Au5PdSn6 (P-3m1)

Au5PdSn6 was built from Au5CuSn6 (P-3m1; itself made from AuSn by substitution) by replacing Cu by Pd.

We optimised the atoms and lattice with plane-wave PBEsol in our DFT code, keeping the symmetry. For comparison we relaxed it with the machine-learned potential SevenNet-0, r2SCAN (our DFT code) and PBE (VASP).

Computing times, on virtual CPUs of a shared Intel Xeon (Granite Rapids) server
Method | k-points | One run
PBEsol (our DFT code) | 9×9×2 | 1.9 min on 1 CPU
PBE (VASP) | 9×9×2 | not given
r2SCAN (our DFT code) | 9×9×2 | 2.4 min on 1 CPU
SevenNet-0 | n/a | under 1 s on 1 CPU
One run is the wall time to compute the 12-atom cell from scratch, at fixed geometry with those k-points, plus any analysis of its bands, orbitals and charges, which differs between methods.

The density of states is a broadened average over interpolated bands, and can be 20% or more from the value at the Fermi level itself.

Method | Formation energy (eV/atom) | Volume per atom (Å³) | Bulk modulus (GPa) | Density of states within 0.4 eV of E_F (states/eV per atom)
PBEsol | −0.269 | 21.98 | n/a | 0.37
SevenNet-0 | −0.251 | 23.38 | 70 | n/a
r2SCAN | −0.196 | 22.40 | n/a | 0.35
PBE | −0.251 | 23.15 | n/a | 0.38

It has no band gap in PBEsol. Local-orbital vdW-DF in the program SIESTA disagrees on the volume per atom, giving 25.44 Å³.

At 0 K, SevenNet-0 finds no imaginary vibration in a supercell of 48 atoms.

The crystal is trigonal (P-3m1). Its primitive cell in extended XYZ format, in Å:
12
Lattice="2.1343 -3.6967 0 2.1343 3.6967 0 0 0 16.7139" pbc="T T T"
Pd 0 0 8.357
Sn 2.134 1.232 4.23
Sn 2.134 -1.232 1.407
Sn 2.134 1.232 9.618
Sn 2.134 -1.232 7.096
Sn 2.134 1.232 15.307
Sn 2.134 -1.232 12.484
Au 0 0 2.815
Au 0 0 0
Au 0 0 5.628
Au 0 0 13.899
Au 0 0 11.086